Relaxed structures: NbPd2

In NbPd2, one Pd atom in 18 was replaced by Mn or Cd. All runs used one cell of 27 atoms, in which the atoms and the lattice relaxed.

Mn substituting for Pd in NbPd2 (Immm), 1 in 18, spin-polarized, relaxed in PBEsol:
{"group": "Imm2", "cell": {"a": 8.369, "b": 11.758, "c": 8.355}, "sites": [["Mn", "2a", 0, 0, 0.3409], ["Nb", "2a", 0, 0, 0.6742], ["Nb", "4c", 0.1673, 0.5, 0.1668], ["Nb", "4d", 0, 0.3336, 0.6654], ["Nb", "8e", 0.1647, 0.1672, 0.1657], ["Pd", "2a", 0, 0, 0.0036], ["Pd", "4c", 0.1665, 0.5, 0.4998], ["Pd", "4c", 0.1719, 0.5, 0.8308], ["Pd", "4d", 0, 0.3337, 0.3325], ["Pd", "4d", 0, 0.3352, 0.9988], ["Pd", "8e", 0.164, 0.1637, 0.4991], ["Pd", "8e", 0.167, 0.1679, 0.8334]]}

Cd substituting for Pd in NbPd2 (Immm), 1 in 18, relaxed in PBEsol:
{"group": "Imm2", "cell": {"a": 8.422, "b": 11.809, "c": 8.365}, "sites": [["Cd", "2a", 0, 0, 0.338], ["Nb", "2a", 0, 0, 0.6821], ["Nb", "4c", 0.1661, 0.5, 0.1671], ["Nb", "4d", 0, 0.3339, 0.6645], ["Nb", "8e", 0.1722, 0.1719, 0.1626], ["Pd", "2a", 0, 0, 0.0065], ["Pd", "4c", 0.1654, 0.5, 0.8296], ["Pd", "4c", 0.1671, 0.5, 0.4993], ["Pd", "4d", 0, 0.3333, 0.3325], ["Pd", "4d", 0, 0.3349, 0.9994], ["Pd", "8e", 0.1665, 0.1674, 0.8342], ["Pd", "8e", 0.1669, 0.1647, 0.5004]]}
